Relaxed structures: Ag2InAlSe4

In Ag2InAlSe4, every Ag atom was replaced by Li or Na. Each began in the structure of Ag2InAlSe4, and the atoms and the lattice relaxed within its symmetry.

Ag2InAlSe4 (I-4), relaxed in WC (SIESTA):
{"group": "I-4", "cell": {"a": 6.053, "c": 11.458}, "sites": [["Ag", "2a", 0, 0, 0], ["Ag", "2d", 0, 0.5, 0.75], ["Al", "2c", 0, 0.5, 0.25], ["In", "2b", 0, 0, 0.5], ["Se", "8g", 0.2339, 0.265, 0.3679]]}

Na2InAlSe4 (I-4), held on the lattice of Ag2InAlSe4, relaxed in HSE06 (our DFT code):
{"group": "I-4", "cell": {"a": 6.091, "c": 11.433}, "sites": [["Al", "2c", 0, 0.5, 0.25], ["In", "2b", 0, 0, 0.5], ["Na", "2a", 0, 0, 0], ["Na", "2d", 0, 0.5, 0.75], ["Se", "8g", 0.2127, 0.264, 0.3679]]}

Na2InAlSe4 (I-4), held on the lattice of Ag2InAlSe4, relaxed in PBEsol (our DFT code):
{"group": "I-4", "cell": {"a": 5.984, "c": 11.452}, "sites": [["Al", "2c", 0, 0.5, 0.25], ["In", "2b", 0, 0, 0.5], ["Na", "2a", 0, 0, 0], ["Na", "2d", 0, 0.5, 0.75], ["Se", "8g", 0.2171, 0.2639, 0.3678]]}

Na2InAlSe4 (I-4), held on the lattice of Ag2InAlSe4, relaxed in r2SCAN (our DFT code):
{"group": "I-4", "cell": {"a": 6.078, "c": 11.396}, "sites": [["Al", "2c", 0, 0.5, 0.25], ["In", "2b", 0, 0, 0.5], ["Na", "2a", 0, 0, 0], ["Na", "2d", 0, 0.5, 0.75], ["Se", "8g", 0.2143, 0.2644, 0.3677]]}

Na2InAlSe4 (I-4), held on the lattice of Ag2InAlSe4, relaxed in WC (SIESTA):
{"group": "I-4", "cell": {"a": 6.054, "c": 11.456}, "sites": [["Al", "2c", 0, 0.5, 0.25], ["In", "2b", 0, 0, 0.5], ["Na", "2a", 0, 0, 0], ["Na", "2d", 0, 0.5, 0.75], ["Se", "8g", 0.2181, 0.2639, 0.3676]]}
